Trigonal ZnSnSSe from first principles

This crystal was derived from PbSnSSe (R-3m; itself made from PbSnS2 by substitution) by replacing Pb by Zn.

The DFT code relaxed the cell in r2SCAN, with the DFT code's soft PAW datasets, plane waves to 500 eV, Gaussian smearing of 0.1 eV. A copy was also relaxed with PBEsol and the machine-learned potential PET-MAD-S 1.6.

Computing times, on virtual CPUs of a shared Intel Xeon server
Method | k-points | One run
r2SCAN | 11×11×11 | 2.7 min on 4 CPUs
PBEsol | 11×11×11 | 5 min on 2 CPUs
HSE03 | 10×10×10 | 2.6 min on 16 CPUs
HSE06 | 10×10×10 | 2.7 min on 16 CPUs
PET-MAD-S 1.6 | n/a | under 1 s on 1 CPU
One run is the wall time to compute the 8-atom cell from scratch, at fixed geometry with those k-points, plus any analysis of its bands, orbitals and charges, which differs between methods.

A machine-learned potential finds that this structure, once disturbed, distorts and gains at least 144 meV per atom. The formation energy's elemental references include the S8 molecule. The density of states is a broadened average over interpolated bands, and can be 20% or more from the value at the Fermi level itself.

data_ZnSnSSe
_symmetry_space_group_name_H-M 'R-3m'
_symmetry_Int_Tables_number 166
_cell_length_a 3.92
_cell_length_b 3.92
_cell_length_c 38.795
_cell_angle_alpha 90
_cell_angle_beta 90
_cell_angle_gamma 120
loop_
_atom_site_label
_atom_site_fract_x
_atom_site_fract_y
_atom_site_fract_z
S1 0 0 0.1323
Se1 0 0 0.3705
Sn1 0 0 0.2467
Zn1 0 0 0
Zn2 0 0 0.5

Property | r2SCAN | PBEsol | PET-MAD-S 1.6
Formation energy (eV/atom) | −0.455 | −0.428 | −0.488
Volume per atom (Å³) | 21.51 | 20.84 | 21.32
Bulk modulus (GPa) | n/a | 71 | 69
Density of states at E_F (states/eV per atom) | 0.07 | 0.12 | n/a
Shear modulus (GPa) | n/a | 22 | 23
Debye temperature from elasticity (K) | n/a | 235 | 242
Highest phonon at Γ (cm⁻¹) | 253 | 246 | 259

It has no band gap in r2SCAN. It has none in HSE03 or HSE06 either.

At 0 K, r2SCAN finds it unstable, with imaginary vibration at the zone centre (down to 69i cm⁻¹).